Relaxed structures: Zr2BN

Films of Zr2BN were cut with (001) or (100) faces. Each has the bulk's composition, and bare surfaces. Indices refer to the conventional cell of the ordered crystal (Cmcm). The in-plane lattice was held at the bulk's, and all atoms relaxed.

Zr2BN (Cmcm), relaxed in r2SCAN+rVV10:
{"group": "Cmcm", "cell": {"a": 3.364, "b": 19.022, "c": 3.202}, "sites": [["B", "4c", 0, 0.4771, 0.75], ["N", "4c", 0, 0.1899, 0.75], ["Zr", "4c", 0, 0.0726, 0.75], ["Zr", "4c", 0, 0.306, 0.75]]}

The (001) surface of Zr2BN (Cmcm), 12.7 Å film, relaxed in r2SCAN:
32
Lattice="9.6868 -0.0091 0 -0.5829 3.3186 0 0 0 24.1333" pbc="T T F"
Zr 1.362 0.239 6.384
N 3.53 0.62 6.563
Zr 5.583 0.981 6.564
B 9.116 1.601 6.592
N 5.491 2.675 7.942
Zr 3.214 2.275 8.025
Zr 7.785 3.078 7.95
B 0.3 1.763 8.099
Zr 5.716 1.004 9.595
Zr 1.379 0.242 9.71
N 3.562 0.626 9.696
B 9.005 1.582 9.656
N 5.526 2.681 11.233
Zr 7.747 3.071 11.238
B 0.136 1.734 11.277
Zr 3.341 2.297 11.31
Zr 5.763 1.012 12.824
Zr 1.357 0.238 12.896
N 3.578 0.628 12.9
B 8.968 1.575 12.856
N 5.542 2.684 14.437
Zr 7.725 3.067 14.423
B 0.099 1.728 14.477
Zr 3.388 2.305 14.538
B 8.804 1.546 16.035
Zr 5.89 1.035 16.108
Zr 1.319 0.232 16.183
N 3.613 0.635 16.191
B -0.012 1.708 17.541
Zr 3.521 2.329 17.57
N 5.574 2.689 17.57
Zr 7.742 3.07 17.749

The (001) surface of Zr2BN (Cmcm), 12.7 Å film, relaxed in PBEsol:
32
Lattice="9.6405 0 0 -0.577 3.2851 0 0 0 24.1333" pbc="T T F"
Zr 1.37 0.241 6.429
N 3.515 0.617 6.596
Zr 5.57 0.978 6.611
B 9.06 1.591 6.628
N 5.472 2.654 7.983
Zr 7.742 3.053 7.995
B 0.288 1.744 8.123
Zr 3.215 2.258 8.058
Zr 5.689 0.999 9.625
Zr 1.377 0.242 9.726
N 3.543 0.622 9.713
B 8.965 1.575 9.675
N 5.506 2.66 11.24
Zr 7.708 3.047 11.246
B 0.133 1.717 11.283
Zr 3.332 2.278 11.313
Zr 5.731 1.007 12.821
Zr 1.356 0.238 12.887
N 3.558 0.625 12.893
B 8.93 1.568 12.851
N 5.521 2.663 14.42
Zr 7.687 3.043 14.407
B 0.099 1.711 14.458
Zr 3.374 2.286 14.508
B 8.775 1.541 16.011
Zr 1.321 0.232 16.138
N 3.591 0.631 16.15
Zr 5.848 1.027 16.075
B 0.003 1.694 17.505
Zr 3.493 2.307 17.522
N 5.548 2.668 17.538
Zr 7.694 3.045 17.704

The (001) surface of Zr2BN (Cmcm), 12.7 Å film, relaxed in r2SCAN+rVV10:
32
Lattice="9.6587 -0.0114 0 -0.582 3.3134 0 0 0 24.1333" pbc="T T F"
Zr 1.36 0.239 6.384
N 3.522 0.619 6.57
Zr 5.574 0.979 6.57
B 9.084 1.595 6.595
Zr 3.203 2.27 8.034
N 5.474 2.669 7.952
Zr 7.759 3.071 7.958
B 0.301 1.761 8.1
Zr 5.706 1.002 9.6
Zr 1.375 0.242 9.713
N 3.554 0.624 9.699
B 8.972 1.576 9.659
N 5.509 2.675 11.235
Zr 7.722 3.064 11.24
B 0.139 1.732 11.278
Zr 3.328 2.292 11.31
Zr 5.749 1.01 12.824
Zr 1.354 0.238 12.894
N 3.568 0.627 12.898
B 8.938 1.57 12.855
N 5.523 2.678 14.434
Zr 7.701 3.06 14.42
B 0.104 1.726 14.475
Zr 3.371 2.3 14.533
B 8.776 1.541 16.033
Zr 5.873 1.032 16.099
Zr 1.317 0.231 16.175
N 3.603 0.633 16.182
B -0.007 1.707 17.538
Zr 3.503 2.323 17.564
N 5.555 2.683 17.563
Zr 7.716 3.063 17.749

The (100) surface of Zr2BN (Cmcm), 8.3 Å film, relaxed in r2SCAN:
40
Lattice="19.0783 0 0 0 3.2068 0 0 0 19.6708" pbc="T T F"
Zr 10.94 0.802 6.352
Zr 8.138 2.405 6.352
B 18.712 0.802 6.603
B 0.366 2.405 6.603
N 13.073 0.802 6.654
Zr 15.165 0.802 6.676
Zr 3.913 2.405 6.676
N 6.005 2.405 6.654
B 9.04 0.802 8.028
B 10.039 2.405 8.028
Zr 1.46 0.802 8.096
Zr 17.619 2.405 8.096
N 3.811 0.802 8.156
Zr 6.121 0.802 8.163
Zr 12.957 2.405 8.163
N 15.267 2.405 8.156
Zr 10.823 0.802 9.835
N 13.062 0.802 9.835
Zr 15.235 0.802 9.835
B 18.711 0.802 9.835
B 0.367 2.405 9.835
Zr 3.843 2.405 9.835
N 6.017 2.405 9.835
Zr 8.256 2.405 9.835
N 3.811 0.802 11.514
Zr 6.121 0.802 11.508
Zr 12.957 2.405 11.508
N 15.267 2.405 11.514
Zr 1.46 0.802 11.575
B 9.04 0.802 11.642
B 10.039 2.405 11.642
Zr 17.619 2.405 11.575
N 13.073 0.802 13.017
Zr 15.165 0.802 12.994
Zr 3.913 2.405 12.994
N 6.005 2.405 13.017
B 18.712 0.802 13.068
B 0.366 2.405 13.068
Zr 10.94 0.802 13.319
Zr 8.138 2.405 13.319

The (100) surface of Zr2BN (Cmcm), 8.3 Å film, relaxed in PBEsol:
40
Lattice="18.9903 0 0 0 3.181 0 0 0 19.6708" pbc="T T F"
Zr 10.895 0.795 6.397
Zr 8.096 2.386 6.397
B 18.62 0.795 6.643
B 0.37 2.386 6.643
N 13.011 0.795 6.661
Zr 15.101 0.795 6.708
Zr 3.889 2.386 6.708
N 5.98 2.386 6.661
Zr 1.456 0.795 8.124
B 9.01 0.795 8.056
B 9.98 2.386 8.056
Zr 17.535 2.386 8.124
N 3.762 0.795 8.169
Zr 6.052 0.795 8.17
Zr 12.938 2.386 8.17
N 15.228 2.386 8.169
Zr 10.792 0.795 9.835
N 12.985 0.795 9.835
Zr 15.153 0.795 9.835
B 18.619 0.795 9.835
B 0.371 2.386 9.835
Zr 3.838 2.386 9.835
N 6.005 2.386 9.835
Zr 8.199 2.386 9.835
Zr 1.456 0.795 11.547
N 3.762 0.795 11.502
Zr 6.052 0.795 11.501
Zr 12.938 2.386 11.501
N 15.228 2.386 11.502
Zr 17.535 2.386 11.547
B 9.01 0.795 11.615
B 9.98 2.386 11.615
N 13.011 0.795 13.01
Zr 15.101 0.795 12.963
B 18.62 0.795 13.028
B 0.37 2.386 13.028
Zr 3.889 2.386 12.963
N 5.98 2.386 13.01
Zr 10.895 0.795 13.274
Zr 8.096 2.386 13.274

The (100) surface of Zr2BN (Cmcm), 8.3 Å film, relaxed in r2SCAN+rVV10:
40
Lattice="19.0223 0 0 0 3.2019 0 0 0 19.6708" pbc="T T F"
Zr 10.91 0.8 6.352
Zr 8.112 2.401 6.352
B 18.654 0.8 6.602
B 0.368 2.401 6.602
N 13.037 0.8 6.658
Zr 15.127 0.8 6.676
Zr 3.896 2.401 6.676
N 5.985 2.401 6.658
B 9.01 0.8 8.03
B 10.013 2.401 8.03
Zr 1.456 0.8 8.1
Zr 17.566 2.401 8.1
N 3.798 0.8 8.159
Zr 6.101 0.8 8.168
Zr 12.921 2.401 8.168
N 15.225 2.401 8.159
Zr 10.791 0.8 9.835
N 13.028 0.8 9.835
Zr 15.2 0.8 9.835
B 18.651 0.8 9.835
B 0.371 2.401 9.835
Zr 3.822 2.401 9.835
N 5.994 2.401 9.835
Zr 8.231 2.401 9.835
N 3.798 0.8 11.512
Zr 6.101 0.8 11.502
Zr 12.921 2.401 11.502
N 15.225 2.401 11.512
Zr 1.456 0.8 11.571
B 9.01 0.8 11.641
B 10.013 2.401 11.641
Zr 17.566 2.401 11.571
N 13.037 0.8 13.013
Zr 15.127 0.8 12.995
Zr 3.896 2.401 12.995
N 5.985 2.401 13.013
B 18.654 0.8 13.069
B 0.368 2.401 13.069
Zr 10.91 0.8 13.319
Zr 8.112 2.401 13.319
